Relaxed structures: MgZnGa4O8

One point defect at a time was put into MgZnGa4O8: O vacancy (next to 4 Ga); O vacancy (next to 3 Ga and 1 Mg); O interstitial. The perfect cell has 28 atoms. Its lattice was held, and the atoms relaxed.

MgZnGa4O8 (R3m), relaxed in HSE06:
{"group": "R3m", "cell": {"a": 5.882, "c": 14.349}, "sites": [["Ga", "3a", 0, 0, 0.8799], ["Ga", "9b", 0.0068, 0.5034, 0.001], ["Mg", "3a", 0, 0, 0.4988], ["O", "3a", 0, 0, 0.2586], ["O", "3a", 0, 0, 0.7451], ["O", "9b", 0.0171, 0.5086, 0.2557], ["O", "9b", 0.18, 0.3599, 0.0756], ["Zn", "3a", 0, 0, 0.1206]]}

MgZnGa4O8 (R3m), relaxed in r2SCAN+rVV10:
{"group": "R3m", "cell": {"a": 5.864, "c": 14.296}, "sites": [["Ga", "3a", 0, 0, 0.8798], ["Ga", "9b", 0.0064, 0.5032, 0.0009], ["Mg", "3a", 0, 0, 0.4989], ["O", "3a", 0, 0, 0.2583], ["O", "3a", 0, 0, 0.745], ["O", "9b", 0.0174, 0.5087, 0.2555], ["O", "9b", 0.1796, 0.3591, 0.076], ["Zn", "3a", 0, 0, 0.1208]]}

A neutral O vacancy (next to 4 Ga) in MgZnGa4O8 (R3m), 28-atom cell, relaxed in HSE06:
27
Lattice="5.882 0 0 -2.941 -5.094 0 2.941 1.698 -9.5659" pbc="T T T"
Ga 4.439 -0.833 -9.559
Ga 7.326 -0.833 -9.559
Ga 5.882 1.667 -9.559
O 5.882 -1.551 -8.464
O 4.539 0.776 -8.464
O 7.225 0.776 -8.464
O 2.941 -1.698 -8.398
Zn 0 -3.396 -7.909
Mg 5.882 0 -7.198
Ga 2.941 -1.698 -6.507
O 2.941 -3.493 -5.86
O 0 -3.396 -5.868
O 1.386 -0.8 -5.86
O 4.496 -0.8 -5.86
Ga -1.421 -4.217 -4.783
Ga 1.421 -4.217 -4.783
Ga 0 -1.755 -4.783
O 1.352 -2.615 -3.7
O 4.53 -2.615 -3.7
O 2.941 0.137 -3.7
Zn 2.941 -1.698 -3.02
Mg 0 -3.396 -2.372
Ga 5.882 0 -1.899
O -1.392 -4.2 -1.091
O 1.392 -4.2 -1.091
O 0 -1.788 -1.091
O 2.941 -1.698 -1.068

A neutral O vacancy (next to 4 Ga) in MgZnGa4O8 (R3m), 28-atom cell, relaxed in PBEsol:
27
Lattice="5.8903 0 0 -2.9452 -5.1012 0 2.9452 1.7004 -9.5708" pbc="T T T"
Ga 4.444 -0.835 -9.564
Ga 7.337 -0.835 -9.564
Ga 5.89 1.67 -9.564
O 5.89 -1.56 -8.463
O 4.54 0.78 -8.463
O 7.241 0.78 -8.463
O 2.945 -1.7 -8.408
Zn 0 -3.401 -7.914
Mg 5.89 0 -7.2
Ga 2.945 -1.7 -6.509
O 2.945 -3.5 -5.87
O 0 -3.401 -5.875
O 1.387 -0.801 -5.87
O 4.504 -0.801 -5.87
Ga -1.427 -4.225 -4.785
Ga 1.427 -4.225 -4.785
Ga 0 -1.753 -4.785
O 1.36 -2.616 -3.694
O 4.531 -2.616 -3.694
O 2.945 0.13 -3.694
Zn 2.945 -1.7 -3.024
Mg 0 -3.401 -2.373
Ga 5.89 0 -1.895
O -1.394 -4.205 -1.096
O 1.394 -4.205 -1.096
O 0 -1.791 -1.096
O 2.945 -1.7 -1.076

A neutral O vacancy (next to 4 Ga) in MgZnGa4O8 (R3m), 28-atom cell, relaxed in r2SCAN:
27
Lattice="5.8784 0 0 -2.9392 -5.0908 0 2.9392 1.6969 -9.5599" pbc="T T T"
Ga 4.435 -0.833 -9.553
Ga 7.322 -0.833 -9.553
Ga 5.878 1.667 -9.553
O 5.878 -1.553 -8.455
O 4.533 0.777 -8.455
O 7.224 0.777 -8.455
O 2.939 -1.697 -8.397
Zn 0 -3.394 -7.899
Mg 5.878 0 -7.192
Ga 2.939 -1.697 -6.505
O 2.939 -3.491 -5.862
O 0 -3.394 -5.865
O 1.385 -0.8 -5.862
O 4.493 -0.8 -5.862
Ga -1.425 -4.216 -4.779
Ga 1.425 -4.216 -4.779
Ga 0 -1.749 -4.779
O 1.354 -2.612 -3.694
O 4.524 -2.612 -3.694
O 2.939 0.133 -3.694
Zn 2.939 -1.697 -3.018
Mg 0 -3.394 -2.371
Ga 5.878 0 -1.898
O -1.392 -4.198 -1.093
O 1.392 -4.198 -1.093
O 0 -1.786 -1.093
O 2.939 -1.697 -1.07

A neutral O vacancy (next to 4 Ga) in MgZnGa4O8 (R3m), 28-atom cell, relaxed in r2SCAN+rVV10:
27
Lattice="5.8641 0 0 -2.9321 -5.0785 0 2.9321 1.6928 -9.5306" pbc="T T T"
Ga 4.424 -0.832 -9.524
Ga 7.304 -0.832 -9.524
Ga 5.864 1.663 -9.524
O 2.932 -1.693 -8.376
O 5.864 -1.551 -8.428
O 4.521 0.775 -8.428
O 7.207 0.775 -8.428
Zn 0 -3.386 -7.869
Mg 5.864 0 -7.169
Ga 2.932 -1.693 -6.486
O 2.932 -3.482 -5.845
O 0 -3.386 -5.845
O 1.382 -0.798 -5.845
O 4.482 -0.798 -5.845
Ga -1.424 -4.208 -4.761
Ga 1.424 -4.208 -4.761
Ga 0 -1.742 -4.761
O 1.352 -2.605 -3.68
O 4.512 -2.605 -3.68
O 2.932 0.131 -3.68
Zn 2.932 -1.693 -3.007
Mg 0 -3.386 -2.363
Ga 5.864 0 -1.902
O -1.391 -4.189 -1.094
O 1.391 -4.189 -1.094
O 0 -1.779 -1.094
O 2.932 -1.693 -1.067

A neutral O vacancy (next to 3 Ga and 1 Mg) in MgZnGa4O8 (R3m), 28-atom cell, relaxed in HSE06:
27
Lattice="5.882 0 0 -2.941 -5.094 0 2.941 1.698 -9.5659" pbc="T T T"
Ga 4.415 -0.847 -9.555
Ga 7.321 -0.844 -9.547
Ga 5.87 1.668 -9.547
O 2.915 -1.713 -8.524
O 5.863 -1.562 -8.479
O 4.52 0.765 -8.479
O 7.244 0.786 -8.487
Zn 0.01 -3.39 -7.828
Mg 5.909 0.016 -7.226
Ga 3.144 -1.581 -6.443
O 2.884 -3.559 -5.879
O 1.301 -0.817 -5.879
O 0.008 -3.391 -5.841
Ga -1.453 -4.235 -4.818
Ga 1.465 -4.161 -4.718
Ga 0.07 -1.745 -4.718
O 4.535 -2.606 -3.738
O 5.844 -0.022 -3.664
O 2.952 0.136 -3.738
O 1.371 -2.605 -3.633
Zn 2.976 -1.678 -3.027
Mg -0.028 -3.412 -2.398
Ga 5.857 -0.015 -1.715
O -1.424 -4.218 -1.147
O 1.379 -4.214 -1.138
O -0.019 -1.793 -1.138
O 2.934 -1.702 -1.065

A neutral O vacancy (next to 3 Ga and 1 Mg) in MgZnGa4O8 (R3m), 28-atom cell, relaxed in PBEsol:
27
Lattice="5.8903 0 0 -2.9452 -5.1012 0 2.9452 1.7004 -9.5708" pbc="T T T"
Ga 4.417 -0.851 -9.56
Ga 7.329 -0.847 -9.552
Ga 5.876 1.67 -9.552
O 2.918 -1.716 -8.524
O 5.867 -1.571 -8.475
O 4.518 0.766 -8.475
O 7.255 0.788 -8.487
Zn 0.005 -3.398 -7.839
Mg 5.914 0.014 -7.223
Ga 3.155 -1.579 -6.439
O 2.894 -3.557 -5.887
O 0.01 -3.395 -5.856
O 1.311 -0.816 -5.887
Ga -1.454 -4.24 -4.821
Ga 1.472 -4.17 -4.725
Ga 0.07 -1.741 -4.725
O 4.537 -2.603 -3.737
O 5.862 -0.017 -3.664
O 2.959 0.129 -3.737
O 1.376 -2.606 -3.633
Zn 2.977 -1.682 -3.034
Mg -0.028 -3.417 -2.401
Ga 5.863 -0.016 -1.71
O -1.425 -4.224 -1.147
O 1.376 -4.22 -1.141
O -0.021 -1.799 -1.141
O 2.935 -1.706 -1.073

A neutral O vacancy (next to 3 Ga and 1 Mg) in MgZnGa4O8 (R3m), 28-atom cell, relaxed in r2SCAN:
27
Lattice="5.8784 0 0 -2.9392 -5.0908 0 2.9392 1.6969 -9.5599" pbc="T T T"
Ga 4.411 -0.847 -9.549
Ga 7.316 -0.844 -9.54
Ga 5.866 1.667 -9.54
O 2.913 -1.712 -8.51
O 5.859 -1.564 -8.47
O 4.514 0.765 -8.47
O 7.24 0.786 -8.479
Zn 0.009 -3.389 -7.825
Mg 5.904 0.015 -7.217
Ga 3.143 -1.58 -6.438
O 2.887 -3.548 -5.88
O 1.31 -0.817 -5.88
O 0.007 -3.39 -5.843
Ga -1.453 -4.233 -4.813
Ga 1.464 -4.165 -4.722
Ga 0.065 -1.74 -4.722
O 4.529 -2.603 -3.731
O 5.846 -0.019 -3.662
O 2.95 0.132 -3.731
O 1.37 -2.603 -3.635
Zn 2.97 -1.679 -3.026
Mg -0.027 -3.409 -2.398
Ga 5.853 -0.014 -1.714
O -1.422 -4.215 -1.145
O 1.377 -4.211 -1.137
O -0.019 -1.793 -1.137
O 2.931 -1.702 -1.067

A neutral O vacancy (next to 3 Ga and 1 Mg) in MgZnGa4O8 (R3m), 28-atom cell, relaxed in r2SCAN+rVV10:
27
Lattice="5.8641 0 0 -2.9321 -5.0785 0 2.9321 1.6928 -9.5306" pbc="T T T"
Ga 4.4 -0.845 -9.519
Ga 7.299 -0.843 -9.51
Ga 5.852 1.664 -9.51
O 2.908 -1.707 -8.473
O 7.223 0.784 -8.451
O 5.844 -1.561 -8.442
O 4.502 0.764 -8.442
Zn 0.008 -3.381 -7.801
Mg 5.888 0.014 -7.191
Ga 3.138 -1.574 -6.417
O 2.884 -3.531 -5.867
O 1.316 -0.816 -5.867
O 0.005 -3.383 -5.828
Ga -1.451 -4.223 -4.796
Ga 1.459 -4.16 -4.715
Ga 0.059 -1.735 -4.715
O 4.515 -2.597 -3.716
O 5.834 -0.018 -3.653
O 2.941 0.13 -3.716
O 1.365 -2.598 -3.628
Zn 2.958 -1.678 -3.017
Mg -0.025 -3.4 -2.392
Ga 5.84 -0.014 -1.71
O -1.416 -4.203 -1.139
O 1.373 -4.2 -1.133
O -0.019 -1.789 -1.133
O 2.923 -1.698 -1.065

A neutral O interstitial in MgZnGa4O8 (R3m), 28-atom cell, relaxed in HSE06:
29
Lattice="5.882 0 0 -2.941 -5.094 0 2.941 1.698 -9.5659" pbc="T T T"
Ga 5.882 1.654 -9.55
O 2.941 -1.604 -8.579
O 5.882 -1.566 -8.479
O 4.497 0.756 -8.529
O 7.267 0.756 -8.529
Zn 0 -3.376 -7.809
Mg 5.882 0.001 -7.234
O 2.941 -3.148 -6.697
Ga 2.941 -1.326 -6.711
O 1.379 -0.752 -5.887
O 4.503 -0.752 -5.887
O 0 -3.45 -5.798
O 2.941 -3.538 -5.361
Ga 0 -1.782 -4.733
Ga 1.549 0.774 -4.626
Ga 4.333 0.774 -4.626
O 1.31 -2.653 -3.623
O 4.572 -2.653 -3.623
O 5.882 -0.09 -3.58
O 2.941 0.047 -3.59
Zn 2.941 -1.819 -3.046
Mg 0 -3.418 -2.348
Ga 5.882 -0.041 -1.684
O -1.403 -4.225 -1.107
O 1.403 -4.225 -1.107
O 0 -1.805 -1.142
O 2.941 -1.713 -1.082
Ga 1.506 -2.533 -0.037
Ga 4.376 -2.533 -0.037

A neutral O interstitial in MgZnGa4O8 (R3m), 28-atom cell, relaxed in PBEsol:
29
Lattice="5.8903 0 0 -2.9452 -5.1012 0 2.9452 1.7004 -9.5708" pbc="T T T"
Ga 5.89 1.653 -9.553
O 2.945 -1.614 -8.591
O 5.89 -1.579 -8.477
O 4.498 0.753 -8.527
O 7.282 0.753 -8.527
Zn 0 -3.39 -7.815
Mg 5.89 -0.001 -7.234
O 2.945 -3.145 -6.717
Ga 2.945 -1.315 -6.718
O 1.375 -0.748 -5.891
O 4.516 -0.748 -5.891
O 0 -3.454 -5.81
O 2.945 -3.506 -5.349
Ga 0 -1.783 -4.736
Ga 1.55 0.776 -4.628
Ga 4.341 0.776 -4.628
O 1.313 -2.652 -3.614
O 4.577 -2.652 -3.614
O 5.89 -0.087 -3.584
O 2.945 0.04 -3.585
Zn 2.945 -1.824 -3.055
Mg 0 -3.429 -2.347
Ga 5.89 -0.045 -1.682
O -1.403 -4.235 -1.11
O 1.403 -4.235 -1.11
O 0 -1.813 -1.146
O 2.945 -1.716 -1.092
Ga 1.51 -2.542 -0.039
Ga 4.38 -2.542 -0.039

A neutral O interstitial in MgZnGa4O8 (R3m), 28-atom cell, relaxed in r2SCAN:
29
Lattice="5.8784 0 0 -2.9392 -5.0908 0 2.9392 1.6969 -9.5599" pbc="T T T"
Ga 5.878 1.652 -9.544
O 2.939 -1.607 -8.578
O 5.878 -1.571 -8.471
O 4.491 0.753 -8.522
O 7.266 0.753 -8.522
Zn 0 -3.379 -7.802
Mg 5.878 -0.001 -7.228
O 2.939 -3.144 -6.711
Ga 2.939 -1.321 -6.709
O 1.375 -0.749 -5.883
O 4.503 -0.749 -5.883
O 0 -3.446 -5.798
O 2.939 -3.51 -5.344
Ga 0 -1.779 -4.729
Ga 1.546 0.775 -4.622
Ga 4.332 0.775 -4.622
O 1.309 -2.649 -3.613
O 4.569 -2.649 -3.613
O 5.878 -0.089 -3.578
O 2.939 0.044 -3.585
Zn 2.939 -1.819 -3.046
Mg 0 -3.42 -2.345
Ga 5.878 -0.044 -1.682
O -1.402 -4.225 -1.109
O 1.402 -4.225 -1.109
O 0 -1.807 -1.144
O 2.939 -1.712 -1.086
Ga 1.506 -2.535 -0.039
Ga 4.373 -2.535 -0.039

A neutral O interstitial in MgZnGa4O8 (R3m), 28-atom cell, relaxed in r2SCAN+rVV10:
29
Lattice="5.8641 0 0 -2.9321 -5.0785 0 2.9321 1.6928 -9.5306" pbc="T T T"
Ga 5.864 1.649 -9.513
O 2.932 -1.605 -8.554
O 4.478 0.749 -8.494
O 7.251 0.749 -8.494
O 5.864 -1.569 -8.443
Zn 0 -3.371 -7.775
Mg 5.864 -0.001 -7.205
O 2.932 -3.135 -6.696
Ga 2.932 -1.313 -6.691
O 1.37 -0.748 -5.865
O 4.494 -0.748 -5.865
O 0 -3.44 -5.782
O 2.932 -3.489 -5.325
Ga 0 -1.774 -4.716
Ga 1.541 0.774 -4.607
Ga 4.323 0.774 -4.607
O 1.305 -2.641 -3.598
O 4.559 -2.641 -3.598
O 5.864 -0.088 -3.568
O 2.932 0.042 -3.572
Zn 2.932 -1.816 -3.038
Mg 0 -3.414 -2.336
Ga 5.864 -0.045 -1.677
O -1.398 -4.216 -1.106
O 1.398 -4.216 -1.106
O 0 -1.804 -1.143
O 2.932 -1.706 -1.085
Ga 1.502 -2.53 -0.041
Ga 4.362 -2.53 -0.041
